Relaxed structures: Hf3AuGa3

Films of Hf3AuGa3 were cut with (001) or (100) faces. Each has the bulk's composition, and bare surfaces. Indices refer to the conventional cell of the ordered crystal (C2/m). The in-plane lattice was held at the bulk's, and all atoms relaxed.

Hf3AuGa3 (C2/m), relaxed in PBEsol (GPAW):
{"group": "C2/m", "cell": {"a": 10.16, "b": 4.028, "c": 13.12, "beta": 108.52}, "sites": [["Au", "4i", 0.2297, 0.5, 0.884], ["Ga", "4i", 0.007, 0.5, 0.7213], ["Ga", "4i", 0.1158, 0.5, 0.5724], ["Ga", "4i", 0.1252, 0.5, 0.044], ["Hf", "4i", 0.0132, 0, 0.8681], ["Hf", "4i", 0.1092, 0, 0.4237], ["Hf", "4i", 0.2335, 0, 0.7201]]}

The (001) surface of Hf3AuGa3 (C2/m), 12.5 Å film, relaxed in r2SCAN (VASP):
14
Lattice="4.0157 0 0 -2.0079 5.0935 0 0 0 23.653" pbc="T T F"
Ga 2.008 1.447 6.316
Hf 0 3.592 6.69
Hf 0 0.65 8.281
Ga 2.008 2.953 8.357
Hf 0 3.521 10.167
Au 2.008 1.376 10.383
Ga 0 0.195 11.273
Ga 2.008 3.113 12.38
Au 0 1.931 13.27
Hf 0 4.88 13.486
Ga 0 0.354 15.296
Hf 2.008 2.658 15.372
Hf 0 4.809 16.963
Ga 0 1.861 17.337

The (001) surface of Hf3AuGa3 (C2/m), 12.5 Å film, relaxed in PBEsol (GPAW):
14
Lattice="4.028 0 0 -2.014 5.0802 0 0 0 23.653" pbc="T T F"
Ga 2.014 1.454 6.32
Hf 0 3.622 6.717
Hf 0 0.673 8.286
Ga 2.014 2.971 8.37
Hf 0 3.51 10.175
Au 2.014 1.374 10.38
Ga 0 0.202 11.27
Ga 2.014 3.097 12.383
Au 0 1.925 13.273
Hf 0 4.869 13.478
Ga 0 0.328 15.283
Hf 2.014 2.626 15.367
Hf 0 4.757 16.936
Ga 0 1.845 17.333

The (100) surface of Hf3AuGa3 (C2/m), 9.6 Å film, relaxed in r2SCAN (VASP):
28
Lattice="13.1547 0 0 0 4.0157 0 0 0 22.2966" pbc="T T F"
Au 12.517 0 6.489
Hf 10.547 2.008 6.706
Ga 1.825 0 7.431
Ga 8.819 0 7.519
Hf 6.983 2.008 7.926
Ga 5.257 0 8.629
Hf 13.059 2.008 8.563
Ga 11.131 0 8.769
Hf 3.236 2.008 8.936
Ga 7.629 0 9.841
Hf 9.585 2.008 9.793
Ga 1.384 0 9.944
Au 3.88 0 10.878
Hf 6.05 2.008 10.914
Hf 11.957 0 11.383
Au 0.973 2.008 11.418
Ga 3.469 2.008 12.353
Hf 8.423 0 12.503
Ga 10.379 2.008 12.456
Hf 1.617 0 13.36
Ga 6.877 2.008 13.528
Hf 4.949 0 13.733
Ga 12.751 2.008 13.667
Hf 11.024 0 14.371
Ga 9.188 2.008 14.778
Ga 3.028 2.008 14.866
Hf 7.461 0 15.59
Au 5.491 2.008 15.808

The (100) surface of Hf3AuGa3 (C2/m), 9.6 Å film, relaxed in PBEsol (GPAW):
28
Lattice="13.1206 0 0 0 4.028 0 0 0 22.2966" pbc="T T F"
Au 12.536 0 6.517
Hf 10.54 2.014 6.747
Ga 1.883 0 7.417
Ga 8.804 0 7.506
Hf 6.976 2.014 7.934
Ga 5.223 0 8.594
Hf 13.042 2.014 8.559
Ga 11.123 0 8.79
Hf 3.23 2.014 8.985
Ga 7.614 0 9.847
Hf 9.56 2.014 9.793
Ga 1.388 0 9.95
Au 3.89 0 10.888
Hf 6.027 2.014 10.891
Hf 11.934 0 11.406
Au 0.95 2.014 11.409
Ga 3.452 2.014 12.346
Hf 8.4 0 12.504
Ga 10.346 2.014 12.45
Hf 1.61 0 13.312
Ga 6.838 2.014 13.507
Hf 4.919 0 13.738
Ga 12.738 2.014 13.703
Hf 10.985 0 14.363
Ga 9.157 2.014 14.791
Ga 2.958 2.014 14.88
Hf 7.42 0 15.55
Au 5.425 2.014 15.779
